Relaxed structures: Ag3SnF7

Hydrostatic pressure was applied to Ag3SnF7. The atoms and the lattice relaxed at each pressure.

Ag3SnF7 (Cm), relaxed in PBEsol+D3 (SIESTA):
{"group": "Cm", "cell": {"a": 7.659, "b": 7.453, "c": 6.106, "beta": 119.05}, "sites": [["Ag", "2a", 0.4745, 0.5, 0.9788], ["Ag", "4b", 0.4862, 0.2758, 0.3913], ["F", "2a", 0.1183, 0, 0.7002], ["F", "2a", 0.1208, 0.5, 0.7255], ["F", "2a", 0.3543, 0, 0.1577], ["F", "4b", 0.1352, 0.3141, 0.127], ["F", "4b", 0.3444, 0.2319, 0.6718], ["Sn", "2a", 0.436, 0, 0.8791]]}

Ag3SnF7 (Cm), at 2 GPa, relaxed in PBEsol (our DFT code) (doubtful):
{"group": "Cm", "cell": {"a": 7.719, "b": 7.278, "c": 6.102, "beta": 119.74}, "sites": [["Ag", "2a", 0.4716, 0.5, 0.9825], ["Ag", "4b", 0.4798, 0.2949, 0.3845], ["F", "2a", 0.1253, 0, 0.7289], ["F", "2a", 0.1288, 0.5, 0.7459], ["F", "2a", 0.3788, 0, 0.1741], ["F", "4b", 0.1311, 0.305, 0.1181], ["F", "4b", 0.3357, 0.2204, 0.6513], ["Sn", "2a", 0.4377, 0, 0.8823]]}

Ag3SnF7 (Cm), at 2 GPa, relaxed in r2SCAN (our DFT code):
{"group": "Cm", "cell": {"a": 7.678, "b": 7.351, "c": 6.078, "beta": 118.96}, "sites": [["Ag", "2a", 0.472, 0.5, 0.9782], ["Ag", "4b", 0.4839, 0.2849, 0.3881], ["F", "2a", 0.122, 0.5, 0.7348], ["F", "2a", 0.1254, 0, 0.7151], ["F", "2a", 0.364, 0, 0.1617], ["F", "4b", 0.1314, 0.3131, 0.121], ["F", "4b", 0.3425, 0.2253, 0.6664], ["Sn", "2a", 0.4367, 0, 0.8809]]}

Ag3SnF7 (Cm), at 4 GPa, relaxed in PBEsol (our DFT code) (doubtful):
{"group": "Cm", "cell": {"a": 7.682, "b": 7.156, "c": 6.031, "beta": 119.34}, "sites": [["Ag", "2a", 0.4632, 0.5, 0.9794], ["Ag", "4b", 0.4812, 0.2958, 0.3874], ["F", "2a", 0.12, 0.5, 0.7298], ["F", "2a", 0.1279, 0, 0.7364], ["F", "2a", 0.3844, 0, 0.1806], ["F", "4b", 0.1356, 0.3035, 0.1155], ["F", "4b", 0.3341, 0.2258, 0.6535], ["Sn", "2a", 0.4383, 0, 0.8826]]}

Ag3SnF7 (Cm), at 8 GPa, relaxed in PBEsol (our DFT code) (doubtful):
{"group": "Cm", "cell": {"a": 7.522, "b": 7.042, "c": 5.907, "beta": 118.07}, "sites": [["Ag", "2a", 0.4553, 0.5, 0.9797], ["Ag", "4b", 0.4848, 0.2956, 0.3904], ["F", "2a", 0.1112, 0.5, 0.7087], ["F", "2a", 0.1274, 0, 0.7405], ["F", "2a", 0.3818, 0, 0.1846], ["F", "4b", 0.1416, 0.3047, 0.1129], ["F", "4b", 0.3346, 0.2325, 0.6594], ["Sn", "2a", 0.438, 0, 0.8827]]}
